Ti2V10CrMo3 (Pmmm)

This crystal was modelled from TiV5W2 (I4/mmm) by replacing W by Mo, then replacing 25% of the Mo by Cr in an ordered pattern.

We optimised the atoms and lattice with plane-wave r2SCAN, keeping the symmetry. For comparison we relaxed it with the hybrid HSE06, PBEsol and the machine-learned potential PET-OMat-S.

Computing times, on virtual CPUs of a shared AMD EPYC server
Method | k-points | One run
r2SCAN | 5×5×5 | 76 s on 1 CPU
PBEsol | 5×5×5 | 58 s on 1 CPU
r2SCAN (second run) | 5×5×5 | 55 s on 1 CPU
HSE06 | 5×5×5 | 66 s on 8 CPUs
HISS | 5×5×5 | 97 s on 8 CPUs
PET-OMat-S | n/a | under 1 s on 1 CPU
One run is the wall time to compute the 16-atom cell from scratch, at fixed geometry with those k-points, plus any analysis of its bands, orbitals and charges, which differs between methods.

The properties listed below are for a state with no moment on Cr. HSE06 tends to make a metal's bands too wide and its moments too large, so a GGA is often nearer to measurement. The density of states is a broadened average over interpolated bands, and can be 20% or more from the value at the Fermi level itself. The k-mesh alone can make changes of about 3% in the density of states, so its trend here is hardly resolved.

Property | r2SCAN | HSE06 | PBEsol | PET-OMat-S
Formation energy (eV/atom) | 0.007 | 0.073 | −0.016 | −0.009
Volume per atom (Å³) | 13.93 | 13.74 | 13.60 | 14.08
Bulk modulus (GPa) | n/a | n/a | 203 | 174
Density of states within 0.4 eV of E_F (states/eV per atom) | 1.39 | 1.09 | 1.41 | n/a
Shear modulus (GPa) | n/a | n/a | 41 | 19
Debye temperature from elasticity (K) | n/a | n/a | 338 | 231

It has no band gap in r2SCAN, and the states at the Fermi level are mainly V d. It has none in HSE06 or HISS either.

At 0 K, PBEsol finds no imaginary vibration at the zone centre.

data_Ti2V10CrMo3
_symmetry_space_group_name_H-M 'Pmmm'
_symmetry_Int_Tables_number 47
_cell_length_a 6.057
_cell_length_b 6.059
_cell_length_c 6.072
_cell_angle_alpha 90
_cell_angle_beta 90
_cell_angle_gamma 90
loop_
_atom_site_label
_atom_site_fract_x
_atom_site_fract_y
_atom_site_fract_z
Ti1 0 0 0
Ti2 0.5 0.5 0.5
V1 0 0.5 0
V2 0.5 0 0.5
V3 0.2539 0.2461 0.2465
Cr1 0.5 0 0
Mo1 0 0.5 0.5
Mo2 0 0 0.5
Mo3 0.5 0.5 0